Relaxed structures: TiOs

In TiOs, a fraction x of the Os atoms was replaced by Ru. Every composition used one cell of 6 atoms with 3 of these sites, and the atoms and the lattice relaxed.

TiOs (Pm-3m), relaxed in TPSS (VASP):
{"group": "Pm-3m", "cell": {"a": 3.079}, "sites": [["Os", "1a", 0, 0, 0], ["Ti", "1b", 0.5, 0.5, 0.5]]}

TiOs (Pm-3m), relaxed in optB88-vdW (CP2K):
{"group": "Pm-3m", "cell": {"a": 3.094}, "sites": [["Os", "1a", 0, 0, 0], ["Ti", "1b", 0.5, 0.5, 0.5]]}

Ti3RuOs2 (P-3m1), relaxed in LDA (Quantum ESPRESSO):
{"group": "P-3m1", "cell": {"a": 4.289, "c": 5.26}, "sites": [["Os", "2d", "1/3", "2/3", 0.6671], ["Ru", "1a", 0, 0, 0], ["Ti", "1b", 0, 0, 0.5], ["Ti", "2d", "1/3", "2/3", 0.166]]}

Ti3RuOs2 (P-3m1), relaxed in TPSS (VASP):
{"group": "P-3m1", "cell": {"a": 4.347, "c": 5.327}, "sites": [["Os", "2d", "1/3", "2/3", 0.6671], ["Ru", "1a", 0, 0, 0], ["Ti", "1b", 0, 0, 0.5], ["Ti", "2d", "1/3", "2/3", 0.1662]]}

Ti3RuOs2 (P-3m1), relaxed in optB88-vdW (CP2K):
{"group": "P-3m1", "cell": {"a": 4.37, "c": 5.356}, "sites": [["Os", "2d", "1/3", "2/3", 0.6668], ["Ru", "1a", 0, 0, 0], ["Ti", "1b", 0, 0, 0.5], ["Ti", "2d", "1/3", "2/3", 0.1662]]}

Ti3Ru2Os (P-3m1), relaxed in TPSS (VASP):
{"group": "P-3m1", "cell": {"a": 4.339, "c": 5.323}, "sites": [["Os", "1a", 0, 0, 0], ["Ru", "2d", "1/3", "2/3", 0.6663], ["Ti", "1b", 0, 0, 0.5], ["Ti", "2d", "1/3", "2/3", 0.1671]]}

TiRu (R-3m), relaxed in TPSS (VASP):
{"group": "R-3m", "cell": {"a": 4.332, "c": 5.315}, "sites": [["Ru", "3a", 0, 0, 0], ["Ti", "3b", 0, 0, 0.5]]}

TiRu (R-3m), relaxed in optB88-vdW (CP2K):
{"group": "R-3m", "cell": {"a": 4.356, "c": 5.344}, "sites": [["Ru", "3a", 0, 0, 0], ["Ti", "3b", 0, 0, 0.5]]}
